Relaxed structures: Fe4Ni3Pt2

In Fe4Ni3Pt2, every Ni atom was replaced by Co, Ag or Au. Each began in the structure of Fe4Ni3Pt2, and the atoms and the lattice relaxed within its symmetry.

Fe4Ni3Pt2 (Imm2), spin-polarized, relaxed in PBEsol:
{"group": "Imm2", "cell": {"a": 3.56, "b": 7.792, "c": 7.78}, "sites": [["Fe", "2a", 0, 0, 0.3238], ["Fe", "2a", 0, 0, 0.6613], ["Fe", "4d", 0, 0.3354, 0.0028], ["Ni", "2a", 0, 0, 0.006], ["Ni", "4d", 0, 0.3408, 0.6663], ["Pt", "4d", 0, 0.3273, 0.3354]]}

Fe4Co3Pt2 (Imm2), spin-polarized, relaxed in r2SCAN:
{"group": "Imm2", "cell": {"a": 3.758, "b": 7.75, "c": 7.782}, "sites": [["Co", "2a", 0, 0, 0.9987], ["Co", "4d", 0, 0.3436, 0.6685], ["Fe", "2a", 0, 0, 0.3133], ["Fe", "2a", 0, 0, 0.6677], ["Fe", "4d", 0, 0.3265, 0.0041], ["Pt", "4d", 0, 0.3287, 0.3376]]}

Fe4Ag3Pt2 (Imm2), spin-polarized, relaxed in r2SCAN:
{"group": "Imm2", "cell": {"a": 3.826, "b": 8.418, "c": 8.235}, "sites": [["Ag", "2b", 0, 0.5, 0.9955], ["Ag", "4d", 0, 0.1637, 0.6657], ["Fe", "2b", 0, 0.5, 0.3741], ["Fe", "2b", 0, 0.5, 0.6627], ["Fe", "4d", 0, 0.1621, 0.997], ["Pt", "4d", 0, 0.17, 0.3211]]}

Fe4Pt2Au3 (Imm2), spin-polarized, relaxed in r2SCAN:
{"group": "Imm2", "cell": {"a": 3.862, "b": 8.427, "c": 8.219}, "sites": [["Au", "2b", 0, 0.5, 0.9936], ["Au", "4d", 0, 0.1675, 0.6688], ["Fe", "2b", 0, 0.5, 0.3691], ["Fe", "2b", 0, 0.5, 0.6575], ["Fe", "4d", 0, 0.1635, 0.9984], ["Pt", "4d", 0, 0.1689, 0.3228]]}

Fe4Ag3Pt2 (Imm2), held on the lattice of Fe4Ni3Pt2, spin-polarized, relaxed in PBEsol:
{"group": "Imm2", "cell": {"a": 3.56, "b": 7.791, "c": 7.78}, "sites": [["Ag", "2b", 0, 0.5, 0.9996], ["Ag", "4d", 0, 0.1667, 0.6669], ["Fe", "2b", 0, 0.5, 0.3588], ["Fe", "2b", 0, 0.5, 0.6561], ["Fe", "4d", 0, 0.1497, 0.9987], ["Pt", "4d", 0, 0.1712, 0.3271]]}

Fe4Ag3Pt2 (Imm2), held on the lattice of Fe4Ni3Pt2, spin-polarized, relaxed in r2SCAN:
{"group": "Imm2", "cell": {"a": 3.579, "b": 7.896, "c": 7.923}, "sites": [["Ag", "2a", 0, 0, 0.9994], ["Ag", "4d", 0, 0.334, 0.6661], ["Fe", "2a", 0, 0, 0.3579], ["Fe", "2a", 0, 0, 0.6597], ["Fe", "4d", 0, 0.3457, 0.9985], ["Pt", "4d", 0, 0.3291, 0.3269]]}
